Relaxed structures: BaCaAu2As2

One point defect at a time was put into BaCaAu2As2: Ca-on-Ba antisite; Au vacancy; Ba interstitial. The perfect cell has 24 atoms. Its lattice was held, and the atoms relaxed.

BaCaAu2As2 (P-3m1), relaxed in r2SCAN+SOC:
{"group": "P-3m1", "cell": {"a": 4.478, "c": 8.522}, "sites": [["As", "2d", "1/3", "2/3", 0.2668], ["Au", "2d", "1/3", "2/3", 0.7178], ["Ba", "1a", 0, 0, 0], ["Ca", "1b", 0, 0, 0.5]]}

A neutral Ca-on-Ba antisite in BaCaAu2As2 (P-3m1), 24-atom cell, relaxed in r2SCAN:
{"group": "P-3m1", "cell": {"a": 8.989, "c": 8.499}, "sites": [["As", "2d", "1/3", "2/3", 0.2733], ["As", "6i", 0.1646, 0.3292, 0.7409], ["Au", "2d", "1/3", "2/3", 0.7214], ["Au", "6i", 0.1655, 0.3309, 0.276], ["Ba", "3e", 0, 0.5, 0], ["Ca", "1a", 0, 0, 0], ["Ca", "1b", 0, 0, 0.5], ["Ca", "3f", 0, 0.5, 0.5]]}

A neutral Ca-on-Ba antisite in BaCaAu2As2 (P-3m1), 24-atom cell, relaxed in PBEsol:
{"group": "P-3m1", "cell": {"a": 8.915, "c": 8.347}, "sites": [["As", "2d", "1/3", "2/3", 0.7265], ["As", "6i", 0.1649, 0.3298, 0.2581], ["Au", "2d", "1/3", "2/3", 0.2802], ["Au", "6i", 0.1655, 0.3309, 0.7237], ["Ba", "3e", 0, 0.5, 0], ["Ca", "1a", 0, 0, 0], ["Ca", "1b", 0, 0, 0.5], ["Ca", "3f", 0, 0.5, 0.5]]}

A neutral Ca-on-Ba antisite in BaCaAu2As2 (P-3m1), 24-atom cell, relaxed in r2SCAN+SOC:
{"group": "P-3m1", "cell": {"a": 8.956, "c": 8.522}, "sites": [["As", "2d", "1/3", "2/3", 0.7272], ["As", "6i", 0.1646, 0.3293, 0.2592], ["Au", "2d", "1/3", "2/3", 0.2783], ["Au", "6i", 0.1655, 0.3309, 0.7244], ["Ba", "3e", 0, 0.5, 0], ["Ca", "1a", 0, 0, 0], ["Ca", "1b", 0, 0, 0.5], ["Ca", "3f", 0, 0.5, 0.5]]}

A neutral Au vacancy in BaCaAu2As2 (P-3m1), 24-atom cell, relaxed in r2SCAN:
{"group": "P3m1", "cell": {"a": 8.989, "c": 8.499}, "sites": [["As", "1a", 0, 0, 0.2696], ["As", "1b", "1/3", "2/3", 0.7359], ["As", "3d", 0.0075, 0.5037, 0.2714], ["As", "3d", 0.3319, 0.1659, 0.7379], ["Au", "1a", 0, 0, 0.7105], ["Au", "3d", 0.339, 0.1695, 0.2805], ["Au", "3d", 0.5007, 0.0014, 0.7139], ["Ba", "1c", "2/3", "1/3", 0.0045], ["Ba", "3d", 0.168, 0.3361, 0.0046], ["Ca", "1c", "2/3", "1/3", 0.4934], ["Ca", "3d", 0.1719, 0.3438, 0.4926]]}

A neutral Au vacancy in BaCaAu2As2 (P-3m1), 24-atom cell, relaxed in PBEsol:
{"group": "P3m1", "cell": {"a": 8.915, "c": 8.347}, "sites": [["As", "1b", "1/3", "2/3", 0.7286], ["As", "1c", "2/3", "1/3", 0.2616], ["As", "3d", 0.1674, 0.3348, 0.2604], ["As", "3d", 0.3412, 0.1706, 0.7278], ["Au", "1b", "1/3", "2/3", 0.2925], ["Au", "3d", 0.1639, 0.3278, 0.7199], ["Au", "3d", 0.3323, 0.1662, 0.2885], ["Ba", "1a", 0, 0, 0.997], ["Ba", "3d", 0.5013, 0.0025, 0.9963], ["Ca", "1a", 0, 0, 0.5058], ["Ca", "3d", 0.505, 0.01, 0.5065]]}

A neutral Au vacancy in BaCaAu2As2 (P-3m1), 24-atom cell, relaxed in r2SCAN+SOC:
{"group": "P3m1", "cell": {"a": 8.956, "c": 8.522}, "sites": [["As", "1b", "1/3", "2/3", 0.7305], ["As", "1c", "2/3", "1/3", 0.2643], ["As", "3d", 0.1673, 0.3347, 0.2624], ["As", "3d", 0.3405, 0.1702, 0.7286], ["Au", "1b", "1/3", "2/3", 0.2885], ["Au", "3d", 0.1639, 0.3279, 0.7202], ["Au", "3d", 0.3322, 0.1661, 0.2857], ["Ba", "1a", 0, 0, 0.9957], ["Ba", "3d", 0.5014, 0.0028, 0.9953], ["Ca", "1a", 0, 0, 0.5067], ["Ca", "3d", 0.5048, 0.0096, 0.5071]]}
